Relaxed structures: Cu3NbSe4

In strained Cu3NbSe4, one Nb atom in 4 was replaced by Sb or Ta. All runs used one cell of 32 atoms, in which the atoms and the lattice normal to the strained plane relaxed.

Cu3NbSe4 (P-42m), under -3% of biaxial strain in the (001) plane (on the ordered crystal's own axes), relaxed in PBEsol (GPAW):
{"group": "P-42m", "cell": {"a": 5.426, "c": 5.674}, "sites": [["Cu", "1c", 0, 0, 0.5], ["Cu", "2e", 0, 0.5, 0], ["Nb", "1a", 0, 0, 0], ["Se", "4n", 0.2573, 0.2573, 0.7449]]}

Sb substituting for Nb in Cu3NbSe4 (P-42m), under -3% of biaxial strain in the (001) plane (on the ordered crystal's own axes), 1 in 4, relaxed in PBEsol (GPAW):
{"group": "I-42m", "cell": {"a": 10.852, "c": 11.345}, "sites": [["Cu", "4d", 0, 0.5, 0.25], ["Cu", "4e", 0, 0, 0.251], ["Cu", "8f", 0, 0.243, 0], ["Cu", "8g", 0, 0.2504, 0.5], ["Nb", "2b", 0, 0, 0.5], ["Nb", "4c", 0, 0.5, 0], ["Sb", "2a", 0, 0, 0], ["Se", "8i", 0.1289, 0.1289, 0.3728], ["Se", "8i", 0.138, 0.138, 0.8599], ["Se", "16j", 0.1281, 0.3703, 0.127]]}

Ta substituting for Nb in Cu3NbSe4 (P-42m), under -3% of biaxial strain in the (001) plane (on the ordered crystal's own axes), 1 in 4, relaxed in PBEsol (GPAW):
{"group": "I-42m", "cell": {"a": 10.852, "c": 11.357}, "sites": [["Cu", "4d", 0, 0.5, 0.25], ["Cu", "4e", 0, 0, 0.2504], ["Cu", "8f", 0, 0.2501, 0], ["Cu", "8g", 0, 0.25, 0.5], ["Nb", "2b", 0, 0, 0.5], ["Nb", "4c", 0, 0.5, 0], ["Se", "8i", 0.1287, 0.1287, 0.3726], ["Se", "8i", 0.1287, 0.1287, 0.8722], ["Se", "16j", 0.1286, 0.3714, 0.1275], ["Ta", "2a", 0, 0, 0]]}
